Relaxed structures: GaAlN2

In GaAlN2, every Al atom was replaced by Sc, Y or In. Each began in the structure of GaAlN2, and the atoms and the lattice relaxed within its symmetry.

GaScN2 (Cm), relaxed in PBE (VASP):
{"group": "Cm", "cell": {"a": 12.024, "b": 3.382, "c": 7.895, "beta": 101.6}, "sites": [["Ga", "2a", 0.1078, 0.5, 0.7193], ["Ga", "2a", 0.2202, 0, 0.4433], ["Ga", "2a", 0.4454, 0.5, 0.3909], ["N", "2a", 0.0906, 0, 0.5751], ["N", "2a", 0.1593, 0, 0.1955], ["N", "2a", 0.2507, 0.5, 0.8977], ["N", "2a", 0.3094, 0.5, 0.5021], ["N", "2a", 0.4363, 0, 0.2535], ["N", "2a", 0.4805, 0, 0.8504], ["Sc", "2a", 0.0663, 0.5, 0.1119], ["Sc", "2a", 0.2867, 0, 0.0565], ["Sc", "2a", 0.3868, 0.5, 0.7638]]}

GaInN2 (Cm), relaxed in PBE (VASP):
{"group": "Cm", "cell": {"a": 12.52, "b": 3.389, "c": 8.11, "beta": 105.05}, "sites": [["Ga", "2a", 0.1122, 0.5, 0.7137], ["Ga", "2a", 0.2202, 0, 0.4462], ["Ga", "2a", 0.4436, 0.5, 0.3968], ["In", "2a", 0.0541, 0.5, 0.118], ["In", "2a", 0.276, 0, 0.0593], ["In", "2a", 0.3896, 0.5, 0.7667], ["N", "2a", 0.0959, 0, 0.5692], ["N", "2a", 0.1551, 0, 0.2026], ["N", "2a", 0.2551, 0.5, 0.8887], ["N", "2a", 0.3114, 0.5, 0.4966], ["N", "2a", 0.43, 0, 0.2613], ["N", "2a", 0.4968, 0, 0.8408]]}

GaScN2 (Cm), held on the lattice of GaAlN2, relaxed in PBE (VASP):
{"group": "Cm", "cell": {"a": 11.652, "b": 3.173, "c": 7.522, "beta": 104.97}, "sites": [["Ga", "2a", 0.1077, 0.5, 0.7183], ["Ga", "2a", 0.2185, 0, 0.4484], ["Ga", "2a", 0.4441, 0.5, 0.3935], ["N", "2a", 0.0937, 0, 0.574], ["N", "2a", 0.1587, 0, 0.1948], ["N", "2a", 0.2541, 0.5, 0.8967], ["N", "2a", 0.3104, 0.5, 0.4966], ["N", "2a", 0.4382, 0, 0.2563], ["N", "2a", 0.485, 0, 0.8423], ["Sc", "2a", 0.0613, 0.5, 0.1121], ["Sc", "2a", 0.2837, 0, 0.0615], ["Sc", "2a", 0.3844, 0.5, 0.7656]]}
